Relaxed structures: TiVO4

Shear strain was applied to TiVO4 between [001] and [010]. The strain is the decrease of the right angle between them, in hundredths of a radian. Indices refer to the conventional cell of the ordered crystal (Pc). On the tetragonal axes of the simpler crystal in which Ti and V aren't told apart, [001] is of the type <101> and [010] is of the type <100>. Only the atoms relaxed in the strained cells.

TiVO4 (Pc), +1.12% shear strain between [001] and [010], spin-polarized, relaxed in PBEsol (VASP):
12
Lattice="-2.3004 -0.0129 -4.9014 0.0255 4.5617 0 5.3986 0.0302 0" pbc="T T T"
O 1.174 0.266 -4.406
O -1.506 4.298 -4.408
Ti 2.357 3.41 -3.775
Ti -0.369 1.15 -3.748
O 3.484 2.057 -2.881
O 0.794 2.533 -2.885
O -0.418 0.201 -1.888
O 2.302 4.376 -1.873
V 3.489 1.127 -1.285
V 0.826 3.454 -1.299
O 1.953 2.078 -0.474
O 4.658 2.524 -0.485

TiVO4 (Pc), +2.25% shear strain between [001] and [010], spin-polarized, relaxed in PBEsol (VASP):
12
Lattice="-2.3004 -0.0259 -4.9014 0.0513 4.5617 0 5.3986 0.0607 0" pbc="T T T"
O 1.177 0.277 -4.403
O -1.484 4.291 -4.408
Ti 2.384 3.419 -3.788
Ti -0.371 1.14 -3.739
O 3.493 2.079 -2.878
O 0.811 2.54 -2.887
O -0.414 0.201 -1.894
O 2.327 4.39 -1.864
V 3.485 1.145 -1.278
V 0.856 3.456 -1.31
O 1.961 2.09 -0.467
O 4.674 2.551 -0.491

TiVO4 (Pc), +3.38% shear strain between [001] and [010], spin-polarized, relaxed in PBEsol (VASP):
12
Lattice="-2.3004 -0.0389 -4.9014 0.0771 4.5617 0 5.3986 0.0912 0" pbc="T T T"
O 1.181 0.287 -4.401
O -1.461 4.286 -4.406
Ti 2.406 3.426 -3.802
Ti -0.376 1.124 -3.731
O 3.502 2.103 -2.874
O 0.83 2.547 -2.888
O -0.411 0.201 -1.898
O 2.351 4.407 -1.856
V 3.481 1.163 -1.274
V 0.888 3.458 -1.319
O 1.971 2.105 -0.461
O 4.69 2.579 -0.497
